Relaxed structures: TaIrCoAl

In TaIrCoAl, every Co atom was replaced by Ni, Ru, Rh or Pt. Each began in the structure of TaIrCoAl, and the atoms and the lattice relaxed within its symmetry.

TaIrCoAl (R3m), spin-polarized, relaxed in N12 (VASP):
{"group": "R3m", "cell": {"a": 4.291, "c": 10.511}, "sites": [["Al", "3a", 0, 0, 0.4999], ["Co", "3a", 0, 0, 0.7501], ["Ir", "3a", 0, 0, 0.25], ["Ta", "3a", 0, 0, 0]]}

TaIrCoAl (R3m), spin-polarized, relaxed in HSE06 (our DFT code):
{"group": "R3m", "cell": {"a": 4.331, "c": 10.602}, "sites": [["Al", "3a", 0, 0, 0.5], ["Co", "3a", 0, 0, 0.7499], ["Ir", "3a", 0, 0, 0.2501], ["Ta", "3a", 0, 0, 0]]}

TaIrCoAl (R3m), spin-polarized, relaxed in HISS (our DFT code):
{"group": "R3m", "cell": {"a": 4.321, "c": 10.579}, "sites": [["Al", "3a", 0, 0, 0.5], ["Co", "3a", 0, 0, 0.7498], ["Ir", "3a", 0, 0, 0.2501], ["Ta", "3a", 0, 0, 0]]}

TaIrNiAl (R3m), unstable to distortion according to a learned potential, relaxed in r2SCAN (our DFT code):
{"group": "R3m", "cell": {"a": 4.274, "c": 10.85}, "sites": [["Al", "3a", 0, 0, 0.504], ["Ir", "3a", 0, 0, 0.7583], ["Ni", "3a", 0, 0, 0.2363], ["Ta", "3a", 0, 0, 0.0015]]}

TaIrNiAl (R3m), unstable to distortion according to a learned potential, relaxed in HSE06 (our DFT code):
{"group": "R3m", "cell": {"a": 4.269, "c": 10.832}, "sites": [["Al", "3a", 0, 0, 0.5034], ["Ir", "3a", 0, 0, 0.7586], ["Ni", "3a", 0, 0, 0.2364], ["Ta", "3a", 0, 0, 0.0015]]}

TaIrNiAl (R3m), unstable to distortion according to a learned potential, relaxed in HISS (our DFT code):
{"group": "R3m", "cell": {"a": 4.257, "c": 10.783}, "sites": [["Al", "3a", 0, 0, 0.5031], ["Ir", "3a", 0, 0, 0.7586], ["Ni", "3a", 0, 0, 0.2368], ["Ta", "3a", 0, 0, 0.0015]]}

TaIrRuAl (R3m), unstable to distortion according to a learned potential, relaxed in N12 (VASP):
{"group": "R3m", "cell": {"a": 4.359, "c": 10.677}, "sites": [["Al", "3a", 0, 0, 0.5], ["Ir", "3a", 0, 0, 0.2499], ["Ru", "3a", 0, 0, 0.7502], ["Ta", "3a", 0, 0, 0]]}

TaIrRuAl (R3m), unstable to distortion according to a learned potential, relaxed in r2SCAN (our DFT code):
{"group": "R3m", "cell": {"a": 4.377, "c": 10.719}, "sites": [["Al", "3a", 0, 0, 0.5], ["Ir", "3a", 0, 0, 0.2499], ["Ru", "3a", 0, 0, 0.7501], ["Ta", "3a", 0, 0, 0]]}

TaIrRuAl (R3m), unstable to distortion according to a learned potential, relaxed in HSE06 (our DFT code):
{"group": "R3m", "cell": {"a": 4.364, "c": 10.688}, "sites": [["Al", "3a", 0, 0, 0.5], ["Ir", "3a", 0, 0, 0.2497], ["Ru", "3a", 0, 0, 0.7504], ["Ta", "3a", 0, 0, 0.9999]]}

TaIrRuAl (R3m), unstable to distortion according to a learned potential, relaxed in HISS (our DFT code):
{"group": "R3m", "cell": {"a": 4.349, "c": 10.651}, "sites": [["Al", "3a", 0, 0, 0.5], ["Ir", "3a", 0, 0, 0.2496], ["Ru", "3a", 0, 0, 0.7505], ["Ta", "3a", 0, 0, 0.9999]]}

TaIrRhAl (R3m), unstable to distortion according to a learned potential, relaxed in N12 (VASP):
{"group": "R3m", "cell": {"a": 4.377, "c": 10.734}, "sites": [["Al", "3a", 0, 0, 0.4999], ["Ir", "3a", 0, 0, 0.7505], ["Rh", "3a", 0, 0, 0.2496], ["Ta", "3a", 0, 0, 0]]}

TaIrRhAl (R3m), unstable to distortion according to a learned potential, relaxed in r2SCAN (our DFT code):
{"group": "R3m", "cell": {"a": 4.397, "c": 10.772}, "sites": [["Al", "3a", 0, 0, 0.5], ["Ir", "3a", 0, 0, 0.2502], ["Rh", "3a", 0, 0, 0.7498], ["Ta", "3a", 0, 0, 0]]}

TaIrRhAl (R3m), unstable to distortion according to a learned potential, relaxed in HSE06 (our DFT code):
{"group": "R3m", "cell": {"a": 4.388, "c": 10.745}, "sites": [["Al", "3a", 0, 0, 0.5], ["Ir", "3a", 0, 0, 0.2505], ["Rh", "3a", 0, 0, 0.7494], ["Ta", "3a", 0, 0, 0.0001]]}

TaIrRhAl (R3m), unstable to distortion according to a learned potential, relaxed in HISS (our DFT code):
{"group": "R3m", "cell": {"a": 4.375, "c": 10.718}, "sites": [["Al", "3a", 0, 0, 0.5], ["Ir", "3a", 0, 0, 0.7499], ["Rh", "3a", 0, 0, 0.2501], ["Ta", "3a", 0, 0, 0]]}

TaIrPtAl (R3m), unstable to distortion according to a learned potential, relaxed in N12 (VASP) (doubtful: it relaxed to a cell whose proportions differ from the given one's by over 8%):
{"group": "R3m", "cell": {"a": 4.31, "c": 11.565}, "sites": [["Al", "3a", 0, 0, 0.5009], ["Ir", "3a", 0, 0, 0.7675], ["Pt", "3a", 0, 0, 0.2299], ["Ta", "3a", 0, 0, 0.0017]]}

TaIrPtAl (R3m), unstable to distortion according to a learned potential, relaxed in r2SCAN (our DFT code) (doubtful: it relaxed to a cell whose proportions differ from the given one's by over 8%):
{"group": "R3m", "cell": {"a": 4.321, "c": 11.65}, "sites": [["Al", "3a", 0, 0, 0.4974], ["Ir", "3a", 0, 0, 0.2329], ["Pt", "3a", 0, 0, 0.7713], ["Ta", "3a", 0, 0, 0.9984]]}

TaIrPtAl (R3m), unstable to distortion according to a learned potential, relaxed in HSE06 (our DFT code) (doubtful: it relaxed to a cell whose proportions differ from the given one's by over 8%):
{"group": "R3m", "cell": {"a": 4.315, "c": 11.626}, "sites": [["Al", "3a", 0, 0, 0.5013], ["Ir", "3a", 0, 0, 0.7684], ["Pt", "3a", 0, 0, 0.2287], ["Ta", "3a", 0, 0, 0.0017]]}

TaIrPtAl (R3m), unstable to distortion according to a learned potential, relaxed in HISS (our DFT code) (doubtful: it relaxed to a cell whose proportions differ from the given one's by over 8%):
{"group": "R3m", "cell": {"a": 4.305, "c": 11.579}, "sites": [["Al", "3a", 0, 0, 0.5008], ["Ir", "3a", 0, 0, 0.7689], ["Pt", "3a", 0, 0, 0.2287], ["Ta", "3a", 0, 0, 0.0016]]}

TaIrPtAl (R3m), held on the lattice of TaIrCoAl, relaxed in PBEsol (our DFT code):
{"group": "R3m", "cell": {"a": 4.301, "c": 10.524}, "sites": [["Al", "3a", 0, 0, 0.5], ["Ir", "3a", 0, 0, 0.2498], ["Pt", "3a", 0, 0, 0.7501], ["Ta", "3a", 0, 0, 0]]}

TaIrPtAl (R3m), held on the lattice of TaIrCoAl, relaxed in r2SCAN (our DFT code):
{"group": "R3m", "cell": {"a": 4.328, "c": 10.591}, "sites": [["Al", "3a", 0, 0, 0.5], ["Ir", "3a", 0, 0, 0.2497], ["Pt", "3a", 0, 0, 0.7502], ["Ta", "3a", 0, 0, 0]]}

TaIrPtAl (R3m), held on the lattice of TaIrCoAl, relaxed in HSE06 (our DFT code):
{"group": "R3m", "cell": {"a": 4.332, "c": 10.601}, "sites": [["Al", "3a", 0, 0, 0.5], ["Ir", "3a", 0, 0, 0.2498], ["Pt", "3a", 0, 0, 0.7502], ["Ta", "3a", 0, 0, 0]]}

TaIrPtAl (R3m), held on the lattice of TaIrCoAl, relaxed in HISS (our DFT code):
{"group": "R3m", "cell": {"a": 4.321, "c": 10.577}, "sites": [["Al", "3a", 0, 0, 0.5], ["Ir", "3a", 0, 0, 0.2498], ["Pt", "3a", 0, 0, 0.7501], ["Ta", "3a", 0, 0, 0]]}
